Magnetic moments of Eu6Pd6Si17 (I-42m)

The starting structure is that of Ce6Pd6P17 (I-43m), with Ce replaced by Eu, and P replaced by Si.

VASP relaxed the atoms and the lattice in PBE+U, with PBE PAW potentials (Si, Pd, Eu), a 520 eV cutoff, Gaussian smearing of 0.1 eV, U = 6 eV on Eu f and 4×4×4 k-points along the computed cell's own vectors. The spins are collinear and spin–orbit coupling is left out, so no moment has an orbital part. An atom's moment is the part within a sphere round it, so the atoms' moments needn't add up to the cell's. In a test, a search of spin orders like the one below ended with antiparallel spins for three in four known antiferromagnets, and with parallel ones for seven in eight ferromagnets.

Computing times, on virtual CPUs of a shared Intel Xeon server
Method | k-points | Work | Runs | Total CPU time
PBE+U (VASP) | 4×4×4 | 1 cell of 29 atoms, relaxed | 7 | 44 h
A total includes any relaxation, mostly from another method's geometry, and further runs for band edges, spin states, other properties or references, whose cells and meshes can differ.

A machine-learned potential finds that the relaxed structure, once disturbed, distorts and gains about 135 meV per atom or more. The relaxed crystal lies within 0.1 Å of the higher symmetry I-43m. In a test of crystals so near a higher symmetry, about one in twenty had stopped over 1 meV per atom short of its minimum. The PBE+U formation energy is against the pure elements, each relaxed by the same method, and has no fitted corrections. In a test on known compounds, such values lay typically 0.05 eV per atom from measured enthalpies, and over 0.18 in one case of ten. It doesn't show whether the crystal is stable against other compounds.

Property | Method and value
Net spin moment of the 29-atom cell | PBE+U gives 14.06 μB
Formation energy | PBE+U gives −0.207 eV/atom
Volume | PBE+U gives 20.05 Å³ per atom

In PBE+U the state given has antiparallel spins that don't cancel, and no gap or one of under 0.1 eV. Its spins started with sizes of 7 μB on Eu. The crystal was first relaxed from a start with parallel spins, and two other patterns of signs were then tried at that geometry. The lower lay 2 meV per atom of Eu below the first state, so it was relaxed in its turn and is the one given. The first had parallel spins, with a net moment of 42.14 μB for this cell. So small a difference leaves the true order open. The relaxation kept the symmetry of the atoms and their starting spins. Any distortions of under 0.02 Å were then averaged out. The crystal started in the space group I-43m and ended in I-42m. That change may belong to this one state at 0 K, and need not be seen in a sample.

The crystal is tetragonal (I-42m). Its 29-atom cell in JSON:
{"lattice_angstrom": [[-5.2513, 5.2513, 5.2715], [5.2513, -5.2513, 5.2715], [5.2513, 5.2513, -5.2715]], "species": ["Si", "Si", "Si", "Si", "Si", "Si", "Si", "Si", "Si", "Si", "Si", "Si", "Si", "Si", "Si", "Si", "Si", "Pd", "Pd", "Pd", "Pd", "Pd", "Pd", "Eu", "Eu", "Eu", "Eu", "Eu", "Eu"], "fractional": [[0.8121, 0.8121, 0.4171], [0.605, 0.1879, 0.0], [0.1879, 0.605, 0.0], [0.3947, 0.5829, 0.3942], [0.6053, 0.9995, 0.1882], [0.9995, 0.6053, 0.1882], [0.5829, 0.3947, 0.3942], [0.4171, 0.8113, 0.8118], [0.8113, 0.4171, 0.8118], [0.1887, 0.0005, 0.6058], [0.0005, 0.1887, 0.6058], [0.395, 0.395, 0.5829], [0.9994, 0.9994, 0.3445], [0.345, 0.0006, 0.0], [0.0006, 0.345, 0.0], [0.655, 0.655, 0.6555], [0.0, 0.0, 0.0], [0.2501, 0.5, 0.7501], [0.5, 0.7499, 0.2499], [0.5, 0.2501, 0.7501], [0.75, 0.25, 0.5], [0.25, 0.75, 0.5], [0.7499, 0.5, 0.2499], [0.3139, 0.0, 0.3139], [0.0, 0.6861, 0.6861], [0.0, 0.3139, 0.3139], [0.6855, 0.6855, 0.0], [0.3145, 0.3145, 0.0], [0.6861, 0.0, 0.6861]]}

Spin moments in μB, in the same order of atoms:
PBE+U: 0.00 0.00 0.00 0.00 0.00 0.00 0.00 0.00 0.00 0.00 0.00 0.00 −0.01 −0.01 −0.01 −0.01 0.01 0.00 0.00 0.00 0.00 0.00 0.00 6.68 6.68 6.68 −6.68 −6.68 6.68